Relaxed structures: CdHgSeTe

In CdHgSeTe, one Te atom in 9 (site 2 of 3) was replaced by P, Cl or Bi. All runs used one cell of 36 atoms, in which the atoms and the lattice relaxed.

CdHgSeTe (P1), relaxed in r2SCAN:
36
Lattice="-2.0635 4.5195 8.7767 -7.6934 2.2587 -8.7655 -9.7558 -6.7766 0.0095" pbc="T T T"
Hg -7.658 2.258 -8.67
Hg -11.146 -0.001 -7.278
Cd -14.992 -2.258 -5.886
Te -13.355 0.001 -5.51
Hg -8.626 2.26 -4.433
Se -16.928 -2.258 -4.038
Se -7.172 0.001 -4.048
Cd -12.339 -4.517 -2.902
Cd -12.34 0.001 -2.902
Te -10.708 -2.258 -2.532
Te -10.709 2.26 -2.531
Cd -16.101 -2.258 -1.475
Cd -6.345 0 -1.485
Te -4.694 -2.259 -1.069
Te -14.451 0.001 -1.058
Te -4.694 2.259 -1.068
Hg -9.721 -2.259 0.106
Hg -9.721 2.259 0.106
Se -8.256 -4.518 0.394
Se -8.257 0 0.394
Se -8.257 4.519 0.395
Hg -13.209 0 1.498
Hg -3.453 2.258 1.488
Se -11.739 -2.259 1.865
Se -1.983 -0.001 1.855
Se -11.74 2.259 1.865
Cd -7.299 0.002 2.88
Cd -7.3 4.52 2.881
Te -15.418 0.002 3.266
Te -5.662 2.261 3.256
Hg -10.689 -2.257 4.343
Hg -10.69 2.261 4.343
Se -9.235 0.002 4.728
Cd -4.647 2.26 5.864
Te -12.771 -2.257 6.244
Cd -8.408 0.002 7.291

CdHgSeTe (P1), relaxed in PBEsol:
36
Lattice="-2.0503 4.4619 8.6895 -7.6662 2.2295 -8.6835 -9.7149 -6.6892 0.0037" pbc="T T T"
Hg -7.628 2.228 -8.594
Hg -11.091 -0.001 -7.211
Cd -14.936 -2.229 -5.83
Te -13.3 0.002 -5.47
Hg -8.592 2.231 -4.393
Se -16.861 -2.228 -4.004
Se -7.146 0.001 -4.009
Cd -12.303 -4.459 -2.882
Cd -12.304 0.001 -2.882
Te -10.673 -2.229 -2.518
Te -10.673 2.231 -2.517
Cd -16.033 -2.229 -1.467
Cd -6.318 0 -1.472
Te -4.674 -2.23 -1.055
Te -4.675 2.231 -1.054
Te -14.39 0.002 -1.05
Hg -9.677 -2.23 0.094
Hg -9.678 2.23 0.095
Se -8.22 -4.46 0.385
Se -8.221 0.001 0.386
Se -8.221 4.461 0.387
Hg -13.141 0.001 1.478
Hg -3.426 2.23 1.473
Se -11.685 -2.229 1.838
Se -1.97 0 1.833
Se -11.686 2.231 1.838
Cd -7.27 0.002 2.854
Cd -7.27 4.462 2.855
Te -15.35 0.003 3.219
Te -5.634 2.232 3.214
Hg -10.641 -2.228 4.295
Hg -10.642 2.233 4.296
Se -9.195 0.002 4.68
Cd -4.638 2.232 5.803
Te -12.723 -2.227 6.171
Cd -8.367 0.002 7.217

P substituting for Te (site 2 of 3) in CdHgSeTe (P1), 1 in 9, relaxed in r2SCAN:
36
Lattice="-2.063 4.4643 8.7392 -7.6532 2.2327 -8.7199 -9.7143 -6.6944 0.0188" pbc="T T T"
Hg -7.634 2.186 -8.61
Hg -11.05 0.042 -7.248
Cd -14.932 -2.243 -5.838
Te -13.275 0 -5.476
Hg -8.584 2.248 -4.453
Se -16.826 -2.232 -3.959
Se -7.126 0.016 -3.98
Cd -12.296 0.001 -2.859
Cd -12.507 -4.465 -2.735
Te -10.698 -2.278 -2.497
Te -10.633 2.23 -2.496
Cd -15.883 -2.421 -1.405
Cd -6.172 0.194 -1.428
P -4.709 2.232 -1.161
Te -4.675 -2.211 -1.065
Te -14.389 -0.022 -1.008
Hg -9.691 -2.19 0.125
Hg -9.641 2.231 0.147
Se -8.236 -4.465 0.406
Se -8.166 0.002 0.398
Se -8.168 4.462 0.398
Hg -3.659 2.257 1.048
Hg -13.101 -0.034 1.531
Se -2.016 0.078 1.824
Se -11.719 -2.307 1.855
Se -11.674 2.24 1.883
Cd -7.262 0.027 2.905
Cd -7.272 4.451 2.908
Te -5.576 2.238 3.213
Te -15.327 0 3.293
Hg -10.687 -2.273 4.331
Hg -10.655 2.252 4.38
Se -9.213 -0.015 4.721
Cd -4.627 2.234 5.839
Te -12.753 -2.18 6.238
Cd -8.4 -0.006 7.277

P substituting for Te (site 2 of 3) in CdHgSeTe (P1), 1 in 9, relaxed in PBEsol:
36
Lattice="-2.0418 4.4439 8.6648 -7.5947 2.214 -8.646 -9.6114 -6.6215 -0.0021" pbc="T T T"
Hg -7.573 2.178 -8.547
Hg -10.956 0.042 -7.194
Cd -14.795 -2.207 -5.801
Te -13.161 0.019 -5.441
Hg -8.51 2.244 -4.414
Se -16.668 -2.188 -3.933
Se -7.07 0.026 -3.947
Cd -12.191 0.012 -2.847
Cd -12.393 -4.428 -2.731
Te -10.609 -2.25 -2.495
Te -10.553 2.225 -2.485
Cd -15.724 -2.379 -1.408
Cd -6.107 0.203 -1.433
Te -4.63 -2.176 -1.06
P -4.659 2.225 -1.115
Te -14.259 0.001 -1.007
Hg -9.591 -2.166 0.095
Hg -9.561 2.23 0.131
Se -8.146 -4.409 0.385
Se -8.093 0.022 0.371
Se -8.106 4.442 0.384
Hg -3.585 2.235 1.079
Hg -12.976 -0.009 1.502
Se -11.599 -2.261 1.824
Se -1.994 0.084 1.807
Se -11.571 2.244 1.86
Cd -7.194 0.04 2.855
Cd -7.218 4.432 2.872
Te -5.531 2.24 3.176
Te -15.185 0.032 3.251
Hg -10.566 -2.228 4.275
Hg -10.548 2.253 4.326
Se -9.12 0.013 4.669
Cd -4.589 2.229 5.778
Te -12.629 -2.129 6.158
Cd -8.3 0.021 7.198

Cl substituting for Te (site 2 of 3) in CdHgSeTe (P1), 1 in 9, relaxed in r2SCAN (doubtful: the cells may differ in a second way, such as a distortion that only some of them made, so their differences needn't come from the stated change):
36
Lattice="-2.0222 4.5347 8.7067 -7.8004 2.2647 -8.7555 -9.8219 -6.7985 -0.0519" pbc="T T T"
Hg -11.257 -0.037 -7.257
Se -9.704 2.164 -6.963
Cd -15.191 -2.246 -5.927
Te -13.534 -0.005 -5.562
Te -13.583 -4.525 -5.502
Hg -8.707 2.207 -4.448
Se -17.162 -2.263 -4.129
Se -7.269 -0.04 -4.088
Cd -12.49 0.006 -2.959
Cd -12.488 -4.536 -2.938
Te -10.863 2.272 -2.621
Te -10.889 -2.273 -2.522
Cd -16.235 -2.258 -1.651
Cd -6.397 -0.013 -1.583
Cl -4.921 2.267 -1.373
Te -4.718 -2.215 -1.1
Te -14.577 -0.056 -1.089
Hg -19.469 -0.034 -0.028
Hg -9.849 2.27 0.009
Hg -9.652 -2.23 0.052
Se -8.28 -4.533 0.316
Se -8.268 0.079 0.291
Se -8.269 4.458 0.294
Hg -13.309 0.028 1.517
Se -11.724 -2.156 1.784
Se -11.82 2.263 1.798
Hg -3.025 2.27 1.939
Cd -7.326 0.007 2.79
Cd -7.333 4.511 2.79
Te -5.652 2.266 3.048
Hg -10.758 -2.166 4.319
Hg -10.804 2.222 4.296
Se -9.248 0.034 4.66
Cd -4.696 2.265 5.687
Te -12.909 -2.265 6.157
Cd -8.341 0.007 7.197

Cl substituting for Te (site 2 of 3) in CdHgSeTe (P1), 1 in 9, relaxed in PBEsol (doubtful: the cells may differ in a second way, such as a distortion that only some of them made, so their differences needn't come from the stated change):
36
Lattice="-2.0043 4.4881 8.6273 -7.7371 2.2401 -8.6763 -9.7412 -6.7279 -0.0532" pbc="T T T"
Hg -11.163 -0.034 -7.202
Se -9.627 2.146 -6.9
Cd -15.054 -2.224 -5.876
Te -13.459 -4.477 -5.461
Te -13.41 -0.007 -5.513
Hg -8.638 2.193 -4.409
Se -17.012 -2.241 -4.095
Se -7.212 -0.035 -4.054
Cd -12.396 -4.489 -2.909
Cd -12.384 0.009 -2.931
Te -10.77 2.249 -2.592
Te -10.8 -2.25 -2.511
Cd -16.093 -2.238 -1.633
Cd -6.342 -0.01 -1.568
Cl -4.882 2.243 -1.355
Te -4.679 -2.194 -1.086
Te -14.452 -0.051 -1.079
Hg -9.589 -2.217 0.037
Hg -19.322 -0.026 -0.04
Hg -9.753 2.244 0.013
Se -8.21 -4.485 0.313
Se -8.204 0.067 0.29
Se -8.205 4.42 0.292
Hg -13.192 0.025 1.488
Se -11.63 -2.141 1.767
Se -11.722 2.241 1.778
Hg -3.04 2.246 1.93
Cd -7.268 -0.004 2.767
Cd -7.271 4.475 2.766
Te -5.62 2.241 3.036
Hg -10.659 -2.159 4.274
Hg -10.703 2.206 4.252
Se -9.175 0.031 4.617
Cd -4.652 2.239 5.645
Te -12.802 -2.241 6.092
Cd -8.27 0.007 7.13

Bi substituting for Te (site 2 of 3) in CdHgSeTe (P1), 1 in 9, relaxed in r2SCAN:
36
Lattice="-2.0846 4.4778 8.7863 -7.8013 2.2291 -8.7776 -9.8844 -6.7048 -0.0022" pbc="T T T"
Hg -7.841 2.252 -8.634
Hg -11.264 0.032 -7.251
Cd -15.186 -2.252 -5.883
Te -13.527 -0.004 -5.526
Hg -8.745 2.23 -4.429
Se -17.144 -2.236 -4.05
Se -7.282 -0.02 -4.049
Cd -12.402 -4.494 -2.995
Cd -12.498 -0.015 -2.926
Te -10.806 -2.229 -2.538
Te -10.854 2.234 -2.524
Cd -6.558 -0.036 -1.464
Cd -16.437 -2.229 -1.447
Bi -4.762 2.222 -1.274
Te -14.63 -0.033 -1.083
Te -4.733 -2.2 -1.038
Hg -9.886 -2.263 0.132
Hg -9.843 2.242 0.102
Se -8.351 -4.476 0.404
Se -8.397 -0.014 0.454
Se -8.405 4.495 0.459
Hg -3.574 2.276 1.226
Hg -13.347 -0.021 1.457
Se -11.897 2.237 1.846
Se -11.889 -2.241 1.887
Se -2.029 0.043 1.902
Cd -7.368 0.038 2.927
Cd -7.379 4.45 2.936
Te -15.583 -0.003 3.209
Te -5.685 2.246 3.257
Hg -10.791 -2.209 4.323
Hg -10.836 2.218 4.304
Se -9.321 0.019 4.765
Cd -4.716 2.251 5.869
Te -12.872 -2.258 6.246
Cd -8.506 0.018 7.331

Bi substituting for Te (site 2 of 3) in CdHgSeTe (P1), 1 in 9, relaxed in PBEsol:
36
Lattice="-2.0623 4.4585 8.7114 -7.7018 2.2184 -8.6984 -9.752 -6.6591 -0.0044" pbc="T T T"
Hg -7.722 2.237 -8.559
Hg -11.116 0.022 -7.195
Cd -14.99 -2.225 -5.837
Te -13.356 0.008 -5.482
Hg -8.621 2.225 -4.382
Se -16.925 -2.207 -4.017
Se -7.19 -0.016 -4.014
Cd -12.266 -4.466 -2.966
Cd -12.345 0 -2.9
Te -10.689 -2.213 -2.518
Te -10.717 2.228 -2.505
Cd -6.423 -0.027 -1.463
Cd -16.183 -2.197 -1.443
Bi -4.697 2.225 -1.204
Te -14.445 0.002 -1.071
Te -4.678 -2.205 -1.029
Hg -9.745 -2.226 0.119
Hg -9.712 2.235 0.105
Se -8.251 -4.438 0.391
Se -8.277 -0.001 0.428
Se -8.296 4.477 0.437
Hg -3.511 2.246 1.297
Hg -13.171 -0.007 1.444
Se -11.745 2.232 1.835
Se -11.739 -2.219 1.861
Se -2.001 0.034 1.884
Cd -7.282 0.038 2.891
Cd -7.295 4.439 2.898
Te -15.391 0.014 3.18
Te -5.627 2.241 3.238
Hg -10.664 -2.197 4.288
Hg -10.7 2.223 4.283
Se -9.221 0.026 4.712
Cd -4.66 2.237 5.831
Te -12.723 -2.228 6.191
Cd -8.404 0.025 7.252
